Relaxed structures: YZrCo2

In YZrCo2, every Y atom was replaced by Dy or Er. Each began in the structure of YZrCo2, and the atoms and the lattice relaxed within its symmetry.

YZrCo2 (P4/mmm), spin-polarized, relaxed in HSE06:
{"group": "P4/mmm", "cell": {"a": 3.317, "c": 6.734}, "sites": [["Co", "2h", 0.5, 0.5, 0.2748], ["Y", "1a", 0, 0, 0], ["Zr", "1b", 0, 0, 0.5]]}

ErZrCo2 (P4/mmm), spin-polarized, relaxed in HSE06:
{"group": "P4/mmm", "cell": {"a": 3.297, "c": 6.662}, "sites": [["Co", "2h", 0.5, 0.5, 0.2717], ["Er", "1a", 0, 0, 0], ["Zr", "1b", 0, 0, 0.5]]}
